Trigonal CoIr7Ge8 from first principles

This crystal was modelled from CoGe (P213) by replacing 87.5% of the Co by Ir in an ordered pattern.

How was it computed?
r2SCAN: meta-GGA DFT (VASP), gave the structure
PBEsol: plane-wave DFT (VASP), relaxed for itself
SevenNet-0: machine-learned potential, relaxed for itself

Computing times, on virtual CPUs of a shared Intel Xeon server
Method | k-points | One run
r2SCAN (VASP) | 7×7×7 | 9.5 min on 16 CPUs
PBEsol (VASP) | 7×7×7 | 3.6 min on 12 CPUs
HSE06 (VASP) | 6×6×6 | 5.1 h on 16 CPUs
SevenNet-0 | n/a | under 1 s on 1 CPU
One run is the wall time to compute the 16-atom cell from scratch, at fixed geometry with those k-points, plus any analysis of its bands, orbitals and charges, which differs between methods. HSE06 (VASP) takes its exact exchange from every second k-point along each axis.

The properties listed below are for a state with no moment on Co.

What does the calculation predict?
Method | Formation energy (eV/atom) | Volume per atom (Å³)
r2SCAN | −0.130 | 14.30
PBEsol | −0.203 | 14.15
SevenNet-0 | −0.277 | 15.62

It has no band gap in r2SCAN.

What is known of its stability?
At 0 K, SevenNet-0 finds it unstable against strain. Its r2SCAN energy of mixing from CoGe and IrGe in the P213 structure is +12 meV/atom.

Where are the atoms?
data_CoIr7Ge8
_symmetry_space_group_name_H-M 'R3'
_symmetry_Int_Tables_number 146
_cell_length_a 6.86
_cell_length_b 6.86
_cell_length_c 16.84
_cell_angle_alpha 90
_cell_angle_beta 90
_cell_angle_gamma 120
loop_
_atom_site_label
_atom_site_fract_x
_atom_site_fract_y
_atom_site_fract_z
Ir1 0.3924 0.1008 0.1531
Ir2 0.0586 0.2795 0.318
Ir3 0 0 0.0415
Co1 0 0 0.5407
Ge1 0.285 0.3946 0.0999
Ge2 0.6114 0.0525 0.265
Ge3 0 0 0.2053
Ge4 0 0 0.7045